Relaxed structures: FeCo4Pt6Ni

In FeCo4Pt6Ni, every Ni atom was replaced by Mn, Cu, Zn or Rh. Each began in the structure of FeCo4Pt6Ni, and the atoms and the lattice relaxed within its symmetry.

FeCo4Pt6Ni (Pmm2), spin-polarized, relaxed in PBEsol:
{"group": "Pmm2", "cell": {"a": 2.663, "b": 5.344, "c": 10.977}, "sites": [["Co", "1a", 0, 0, 0.0016], ["Co", "1a", 0, 0, 0.3348], ["Co", "1a", 0, 0, 0.6637], ["Co", "1b", 0, 0.5, 0.6663], ["Fe", "1b", 0, 0.5, 0.9999], ["Ni", "1b", 0, 0.5, 0.3338], ["Pt", "2h", 0.5, 0.2486, 0.8324], ["Pt", "2h", 0.5, 0.2492, 0.1674], ["Pt", "2h", 0.5, 0.25, 0.5003]]}

FeCo4Pt6Mn (Pmm2), spin-polarized, relaxed in HSE06 (doubtful: it relaxed to a cell whose proportions differ from the given one's by over 8%):
{"group": "Pmm2", "cell": {"a": 2.836, "b": 5.64, "c": 10.782}, "sites": [["Co", "1a", 0, 0, 0.3336], ["Co", "1a", 0, 0, 0.6683], ["Co", "1a", 0, 0, 0.9981], ["Co", "1b", 0, 0.5, 0.6675], ["Fe", "1b", 0, 0.5, 0.9997], ["Mn", "1b", 0, 0.5, 0.3326], ["Pt", "2h", 0.5, 0.2475, 0.1606], ["Pt", "2h", 0.5, 0.2477, 0.5024], ["Pt", "2h", 0.5, 0.2511, 0.8371]]}

FeCo4Pt6Rh (Pmm2), spin-polarized, relaxed in HSE06 (doubtful):
{"group": "Pmm2", "cell": {"a": 2.778, "b": 5.509, "c": 11.164}, "sites": [["Co", "1a", 0, 0, 0.3316], ["Co", "1a", 0, 0, 0.6705], ["Co", "1a", 0, 0, 0.9978], ["Co", "1b", 0, 0.5, 0.6684], ["Fe", "1b", 0, 0.5, 0.9979], ["Pt", "2h", 0.5, 0.2484, 0.5038], ["Pt", "2h", 0.5, 0.2508, 0.1589], ["Pt", "2h", 0.5, 0.2508, 0.8367], ["Rh", "1b", 0, 0.5, 0.3348]]}
